Orthorhombic RuIrCo from first principles

The starting structure is that of Ir (Fm-3m), with 1/3 of the Ir replaced by Ru and 1/3 of the Ir replaced by Co in one ordered arrangement.

VASP relaxed the cell in r2SCAN, with PBE PAW potentials (Co, Ru_pv, Ir), a 500 eV cutoff, Gaussian smearing of 0.1 eV. A copy was also relaxed with PBEsol (VASP) and the machine-learned potential PET-OMat-S.

Computing times, on virtual CPUs of a shared Intel Xeon server
Method | k-points | One run
r2SCAN (VASP) | 14×10×5 | not given
PBEsol (VASP) | 14×10×5 | not given
r2SCAN-L (VASP) | 14×10×5 | not given
TPSS (VASP) | 14×10×5 | not given
PET-OMat-S | n/a | under 1 s on 1 CPU
PBEsol+DMFT (w2dynamics) | 14×10×4 | 14 min on 16 CPUs
One run is the wall time to compute the 6-atom cell from scratch, at fixed geometry with those k-points, plus any analysis of its bands, orbitals and charges, which differs between methods. DMFT's k-points and times are for primitive cells, which can have fewer atoms, and one run covers its bands and all the iterations of its loop.

r2SCAN tends to overstate a metal's moments. Optical values are for the mean permittivity over polarisations, from direct transitions, broadened by 0.1 eV or more, and lack excitons, local fields and phonons. They have a k-mesh of their own (22×16×8), which can leave them a few per cent off. Free electrons have Gaussian fillings of 0.2 eV here, and an assumed damping of 0.1 eV. In tests on known metals, the reflectance of orange or red light was typically 5 points off, but up to 30 in coloured ones such as copper and gold. In tests on known crystals, the index and extinction at 193 nm were typically 0.1 off, and at times 0.6. Bulk RuIrCo was computed with parallel spins. At its relaxed geometry under PBEsol, one antiparallel start ends within 15 meV per magnetic atom, so the true order is left open. That test may not hold for r2SCAN, which finds much larger moments.

The crystal is orthorhombic (Pmm2). Its primitive cell in POSCAR format:
RuIrCo
1.0
2.6746 0 0
0 3.69 0
0 0 7.9452
Co Ru Ir
2 2 2
Direct
0.5 0.5 0.1713
0.5 0.5 0.4944
0 0 0.0042
0.5 0.5 0.8377
0 0 0.3302
0 0 0.6622

Property | r2SCAN | PBEsol | PET-OMat-S
Formation energy (eV/atom) | 0.085 | 0.062 | 0.066
Spin moment per atom (μB) | 0.75 | 0.24 | n/a
Volume per atom (Å³) | 13.07 | 12.59 | 13.06
Reflectance at 589 nm (%) | 74.7 | 76.1 | n/a
Refractive index at 589 nm | 3.20 | 3.05 | n/a
Extinction coefficient at 193 nm | 2.17 | 2.13 | n/a

It has no band gap in r2SCAN, and the states at the Fermi level are mainly Co d, Ru d and Ir d. In GPAW, PBEsol gives an extinction coefficient at 193 nm of 1.91 (while in VASP it gives 2.13). Dynamical mean-field theory (PBEsol+DMFT in w2dynamics; U = 7.3 eV and J = 0.88 eV on Co d; U = 4.7 eV and J = 0.62 eV on Ru d) describes the paramagnet at 600 K. Such results depend on U and J. The paramagnet is a Fermi liquid. It has a mass enhancement of 1.5 and no large unscreened d moment.

At 0 K, PET-OMat-S finds no imaginary vibration in a supercell of 48 atoms. In r2SCAN it is unstable against its elements.